Relaxed structures: Rh5Pt

In Rh5Pt, every Rh atom was replaced by Co, Pd, Ag or Ir. Each began in the structure of Rh5Pt, and the atoms and the lattice relaxed within its symmetry.

Co5Pt (Cmmm), spin-polarized, relaxed in r2SCAN:
{"group": "Cmmm", "cell": {"a": 3.608, "b": 10.835, "c": 3.607}, "sites": [["Co", "2a", 0, 0, 0], ["Co", "4i", 0, 0.3276, 0], ["Co", "4j", 0, 0.172, 0.5], ["Pt", "2c", 0, 0.5, 0.5]]}

Co5Pt (Cmmm), spin-polarized, relaxed in r2SCAN+rVV10:
{"group": "Cmmm", "cell": {"a": 3.597, "b": 10.78, "c": 3.595}, "sites": [["Co", "2a", 0, 0, 0], ["Co", "4i", 0, 0.3276, 0], ["Co", "4j", 0, 0.1721, 0.5], ["Pt", "2c", 0, 0.5, 0.5]]}

Pd5Pt (Cmmm), relaxed in r2SCAN:
{"group": "Cmmm", "cell": {"a": 3.922, "b": 11.686, "c": 3.915}, "sites": [["Pd", "2a", 0, 0, 0], ["Pd", "4i", 0, 0.3342, 0], ["Pd", "4j", 0, 0.1674, 0.5], ["Pt", "2c", 0, 0.5, 0.5]]}

Pd5Pt (Cmmm), relaxed in r2SCAN+rVV10:
{"group": "Cmmm", "cell": {"a": 3.905, "b": 11.638, "c": 3.896}, "sites": [["Pd", "2a", 0, 0, 0], ["Pd", "4i", 0, 0.3341, 0], ["Pd", "4j", 0, 0.1674, 0.5], ["Pt", "2c", 0, 0.5, 0.5]]}

Pd5Pt (Cmmm), relaxed in HSE06:
{"group": "Cmmm", "cell": {"a": 3.951, "b": 11.392, "c": 3.976}, "sites": [["Pd", "2a", 0, 0, 0], ["Pd", "4i", 0, 0.3351, 0], ["Pd", "4j", 0, 0.1682, 0.5], ["Pt", "2c", 0, 0.5, 0.5]]}

Ag5Pt (Cmmm), relaxed in r2SCAN+rVV10:
{"group": "Cmmm", "cell": {"a": 4.066, "b": 12.068, "c": 4.038}, "sites": [["Ag", "2a", 0, 0, 0], ["Ag", "4i", 0, 0.3351, 0], ["Ag", "4j", 0, 0.1657, 0.5], ["Pt", "2c", 0, 0.5, 0.5]]}

Ag5Pt (Cmmm), relaxed in HSE06:
{"group": "Cmmm", "cell": {"a": 4.092, "b": 12.269, "c": 4.089}, "sites": [["Ag", "2a", 0, 0, 0], ["Ag", "4i", 0, 0.3362, 0], ["Ag", "4j", 0, 0.165, 0.5], ["Pt", "2c", 0, 0.5, 0.5]]}

Ir5Pt (Cmmm), relaxed in r2SCAN+rVV10:
{"group": "Cmmm", "cell": {"a": 3.845, "b": 11.569, "c": 3.844}, "sites": [["Ir", "2a", 0, 0, 0], ["Ir", "4i", 0, 0.3315, 0], ["Ir", "4j", 0, 0.1708, 0.5], ["Pt", "2c", 0, 0.5, 0.5]]}

Ag5Pt (Cmmm), held on the lattice of Rh5Pt, relaxed in r2SCAN:
{"group": "Cmmm", "cell": {"a": 3.822, "b": 11.474, "c": 3.823}, "sites": [["Ag", "2a", 0, 0, 0], ["Ag", "4i", 0, 0.3335, 0], ["Ag", "4j", 0, 0.1669, 0.5], ["Pt", "2c", 0, 0.5, 0.5]]}

Ag5Pt (Cmmm), held on the lattice of Rh5Pt, relaxed in PBEsol:
{"group": "Cmmm", "cell": {"a": 3.803, "b": 11.408, "c": 3.803}, "sites": [["Ag", "2a", 0, 0, 0], ["Ag", "4i", 0, 0.3335, 0], ["Ag", "4j", 0, 0.1669, 0.5], ["Pt", "2c", 0, 0.5, 0.5]]}

Ag5Pt (Cmmm), held on the lattice of Rh5Pt, relaxed in r2SCAN+rVV10:
{"group": "Cmmm", "cell": {"a": 3.81, "b": 11.436, "c": 3.81}, "sites": [["Ag", "2a", 0, 0, 0], ["Ag", "4i", 0, 0.3334, 0], ["Ag", "4j", 0, 0.1669, 0.5], ["Pt", "2c", 0, 0.5, 0.5]]}

Ag5Pt (Cmmm), held on the lattice of Rh5Pt, relaxed in HSE06:
{"group": "Cmmm", "cell": {"a": 3.803, "b": 11.425, "c": 3.8}, "sites": [["Ag", "2a", 0, 0, 0], ["Ag", "4i", 0, 0.3336, 0], ["Ag", "4j", 0, 0.1668, 0.5], ["Pt", "2c", 0, 0.5, 0.5]]}
